Relaxed structures: CoNiZn2

In CoNiZn2, every Zn atom was replaced by Al, Cd, In or Hg. Each began in the structure of CoNiZn2, and the atoms and the lattice relaxed within its symmetry.

CoNiZn2 (P4/mmm), spin-polarized, relaxed in TM (VASP):
{"group": "P4/mmm", "cell": {"a": 2.633, "c": 6.702}, "sites": [["Co", "1a", 0, 0, 0], ["Ni", "1b", 0, 0, 0.5], ["Zn", "2h", 0.5, 0.5, 0.2584]]}

CoNiZn2 (P4/mmm), spin-polarized, relaxed in HISS (our DFT code):
{"group": "P4/mmm", "cell": {"a": 2.77, "c": 6.503}, "sites": [["Co", "1a", 0, 0, 0], ["Ni", "1b", 0, 0, 0.5], ["Zn", "2h", 0.5, 0.5, 0.2653]]}

CoNiAl2 (P4/mmm), relaxed in PBEsol (our DFT code):
{"group": "P4/mmm", "cell": {"a": 2.821, "c": 5.778}, "sites": [["Al", "2h", 0.5, 0.5, 0.2463], ["Co", "1a", 0, 0, 0], ["Ni", "1b", 0, 0, 0.5]]}

CoNiAl2 (P4/mmm), relaxed in r2SCAN+rVV10 (our DFT code):
{"group": "P4/mmm", "cell": {"a": 2.815, "c": 5.77}, "sites": [["Al", "2h", 0.5, 0.5, 0.2469], ["Co", "1a", 0, 0, 0], ["Ni", "1b", 0, 0, 0.5]]}

CoNiCd2 (P4/mmm), spin-polarized, unstable to distortion according to a learned potential, relaxed in r2SCAN (our DFT code):
{"group": "P4/mmm", "cell": {"a": 2.937, "c": 7.03}, "sites": [["Cd", "2h", 0.5, 0.5, 0.2586], ["Co", "1a", 0, 0, 0], ["Ni", "1b", 0, 0, 0.5]]}

CoNiCd2 (P4/mmm), spin-polarized, unstable to distortion according to a learned potential, relaxed in PBEsol (our DFT code):
{"group": "P4/mmm", "cell": {"a": 2.856, "c": 7.081}, "sites": [["Cd", "2h", 0.5, 0.5, 0.2535], ["Co", "1a", 0, 0, 0], ["Ni", "1b", 0, 0, 0.5]]}

CoNiCd2 (P4/mmm), spin-polarized, unstable to distortion according to a learned potential, relaxed in r2SCAN+rVV10 (our DFT code):
{"group": "P4/mmm", "cell": {"a": 2.924, "c": 6.977}, "sites": [["Cd", "2h", 0.5, 0.5, 0.2582], ["Co", "1a", 0, 0, 0], ["Ni", "1b", 0, 0, 0.5]]}

CoNiIn2 (P4/mmm), spin-polarized, relaxed in r2SCAN (our DFT code):
{"group": "P4/mmm", "cell": {"a": 3.135, "c": 6.183}, "sites": [["Co", "1a", 0, 0, 0], ["In", "2h", 0.5, 0.5, 0.2493], ["Ni", "1b", 0, 0, 0.5]]}

CoNiIn2 (P4/mmm), spin-polarized, relaxed in r2SCAN+rVV10 (our DFT code):
{"group": "P4/mmm", "cell": {"a": 3.12, "c": 6.154}, "sites": [["Co", "1a", 0, 0, 0], ["In", "2h", 0.5, 0.5, 0.2492], ["Ni", "1b", 0, 0, 0.5]]}

CoNiHg2 (P4/mmm), spin-polarized, not the ground state, relaxed in PBEsol (our DFT code) (doubtful: it relaxed to a cell whose proportions differ from the given one's by over 8%):
{"group": "P4/mmm", "cell": {"a": 3.085, "c": 6.194}, "sites": [["Co", "1a", 0, 0, 0], ["Hg", "2h", 0.5, 0.5, 0.251], ["Ni", "1b", 0, 0, 0.5]]}

CoNiHg2 (P4/mmm), spin-polarized, not the ground state, relaxed in LDA (VASP) (doubtful):
{"group": "P4/mmm", "cell": {"a": 3.068, "c": 6.1}, "sites": [["Co", "1a", 0, 0, 0], ["Hg", "2h", 0.5, 0.5, 0.2498], ["Ni", "1b", 0, 0, 0.5]]}

CoNiHg2 (P4/mmm), spin-polarized, not the ground state, relaxed in TM (VASP):
{"group": "P4/mmm", "cell": {"a": 3.077, "c": 6.412}, "sites": [["Co", "1a", 0, 0, 0], ["Hg", "2h", 0.5, 0.5, 0.254], ["Ni", "1b", 0, 0, 0.5]]}

CoNiHg2 (P4/mmm), spin-polarized, not the ground state, relaxed in r2SCAN+rVV10 (our DFT code):
{"group": "P4/mmm", "cell": {"a": 3.048, "c": 6.576}, "sites": [["Co", "1a", 0, 0, 0], ["Hg", "2h", 0.5, 0.5, 0.2563], ["Ni", "1b", 0, 0, 0.5]]}

CoNiHg2 (P4/mmm), spin-polarized, not the ground state, relaxed in HISS (our DFT code):
{"group": "P4/mmm", "cell": {"a": 3.103, "c": 6.592}, "sites": [["Co", "1a", 0, 0, 0], ["Hg", "2h", 0.5, 0.5, 0.2628], ["Ni", "1b", 0, 0, 0.5]]}

CoNiHg2 (P4/mmm), spin-polarized, not the ground state, relaxed in HSE06 (our DFT code) (doubtful):
{"group": "P4/mmm", "cell": {"a": 3.069, "c": 6.884}, "sites": [["Co", "1a", 0, 0, 0], ["Hg", "2h", 0.5, 0.5, 0.2583], ["Ni", "1b", 0, 0, 0.5]]}

CoNiAl2 (P4/mmm), held on the lattice of CoNiZn2, relaxed in r2SCAN (our DFT code):
{"group": "P4/mmm", "cell": {"a": 2.684, "c": 6.597}, "sites": [["Al", "2h", 0.5, 0.5, 0.2397], ["Co", "1a", 0, 0, 0], ["Ni", "1b", 0, 0, 0.5]]}

CoNiAl2 (P4/mmm), held on the lattice of CoNiZn2, relaxed in PBEsol (our DFT code):
{"group": "P4/mmm", "cell": {"a": 2.619, "c": 6.702}, "sites": [["Al", "2h", 0.5, 0.5, 0.2405], ["Co", "1a", 0, 0, 0], ["Ni", "1b", 0, 0, 0.5]]}

CoNiAl2 (P4/mmm), held on the lattice of CoNiZn2, relaxed in r2SCAN+rVV10 (our DFT code):
{"group": "P4/mmm", "cell": {"a": 2.674, "c": 6.565}, "sites": [["Al", "2h", 0.5, 0.5, 0.24], ["Co", "1a", 0, 0, 0], ["Ni", "1b", 0, 0, 0.5]]}

CoNiAl2 (P4/mmm), held on the lattice of CoNiZn2, relaxed in HSE06 (our DFT code):
{"group": "P4/mmm", "cell": {"a": 2.743, "c": 6.637}, "sites": [["Al", "2h", 0.5, 0.5, 0.2355], ["Co", "1a", 0, 0, 0], ["Ni", "1b", 0, 0, 0.5]]}
